Tetragonal Sc2ZrIn from first principles

The starting structure is a calculated one from the Alexandria database (agm003180564).

VASP relaxed the cell in r2SCAN, with PBE PAW potentials (Sc_sv, Zr_sv, In_d), a 450 eV cutoff, Gaussian smearing of 0.1 eV. A copy was also relaxed with PBEsol (GPAW) and the machine-learned potential MACE-MPA-0.

Computing times, on virtual CPUs of a shared Intel Xeon server
Method | k-points | One run
r2SCAN (VASP) | 12×12×12 | not given
r2SCAN (GPAW) | 12×12×12 | 12 min on 8 CPUs
PBEsol (GPAW) | 12×12×12 | 4.1 min on 6 CPUs
SCAN+rVV10 (VASP) | 12×12×12 | not given
MACE-MPA-0 | n/a | under 1 s on 1 CPU
One run is the wall time to compute the 4-atom cell from scratch, at fixed geometry with those k-points, plus any analysis of its bands, orbitals and charges, which differs between methods.

The Fermi velocity is from interpolated bands, which at times puts it 10 to 20% too low. The density of states is a broadened average over interpolated bands, and can be 20% or more from the value at the Fermi level itself.

The crystal is tetragonal (I-4m2). Its primitive cell in extended XYZ format, in Å:
4
Lattice="-2.1794 2.1794 4.8025 2.1794 -2.1794 4.8025 2.1794 2.1794 -4.8025" pbc="T T T"
Sc 0 0 0
Sc 2.179 0 2.401
Zr 0 0 4.802
In 0 2.179 2.401

Formation energy (eV/atom): r2SCAN gives −0.292, PBEsol gives −0.282, MACE-MPA-0 gives −0.244
Volume per atom (Å³): r2SCAN gives 22.81, PBEsol gives 21.73, MACE-MPA-0 gives 22.83
Bulk modulus (GPa): MACE-MPA-0 gives 70
Density of states at E_F (states/eV per atom): r2SCAN gives 1.21, PBEsol gives 1.30
Mean Fermi velocity (10⁵ m/s): r2SCAN gives 1.9, PBEsol gives 1.8

It has no band gap in r2SCAN, and the states at the Fermi level are mainly Sc d and Zr d.

At 0 K, MACE-MPA-0 finds no imaginary vibration in a supercell of 32 atoms.